Relaxed structures: Mn3Fe3Ge2

The amount of Co in Mn3Fe3Ge2 was varied, by putting it in place of one Mn atom (site 1 of 2) in cells of 32 and 16 atoms. In each cell the atoms and the lattice relaxed.

Co substituting for Mn (site 1 of 2) in Mn3Fe3Ge2 (Amm2), 8.33% Co, spin-polarized, relaxed in PBE:
{"group": "Cmm2", "cell": {"a": 8.326, "b": 10.303, "c": 8.929}, "sites": [["Co", "2a", 0, 0, 0.8314], ["Fe", "4c", 0.25, 0.25, 0.6606], ["Fe", "4d", 0.2484, 0.5, 0.1613], ["Fe", "4e", 0, 0.1197, 0.0815], ["Fe", "4e", 0, 0.1294, 0.5787], ["Fe", "4e", 0, 0.3691, 0.5806], ["Fe", "4e", 0, 0.3786, 0.0798], ["Ge", "2a", 0, 0, 0.3328], ["Ge", "2b", 0, 0.5, 0.3338], ["Ge", "4c", 0.25, 0.25, 0.1681], ["Ge", "4d", 0.25, 0, 0.6674], ["Ge", "4e", 0, 0.2479, 0.8338], ["Mn", "2b", 0, 0.5, 0.8412], ["Mn", "4e", 0, 0.25, 0.3401], ["Mn", "8f", 0.2497, 0.1202, 0.9195], ["Mn", "8f", 0.2499, 0.1291, 0.4197]]}

Co substituting for Mn (site 1 of 2) in Mn3Fe3Ge2 (Amm2), 16.7% Co, spin-polarized, relaxed in PBE:
16
Lattice="0 -5.1424 0 4.1549 -2.5712 4.4724 -4.1549 2.5712 4.4724" pbc="T T T"
Ge 0 -2.571 1.492
Co 0 0 1.505
Ge 2.065 -5.142 2.966
Fe -2.08 -2.571 3.021
Fe 2.08 -2.571 3.021
Ge -2.065 0 2.966
Fe 0 -3.795 3.767
Fe 0 -1.347 3.767
Mn -2.086 -3.809 5.185
Mn 2.086 -3.809 5.185
Mn -2.086 -1.334 5.185
Mn 2.086 -1.334 5.185
Mn 0 -2.571 5.913
Ge 0 0 5.961
Fe 0 -3.903 8.219
Fe 0 -1.239 8.219
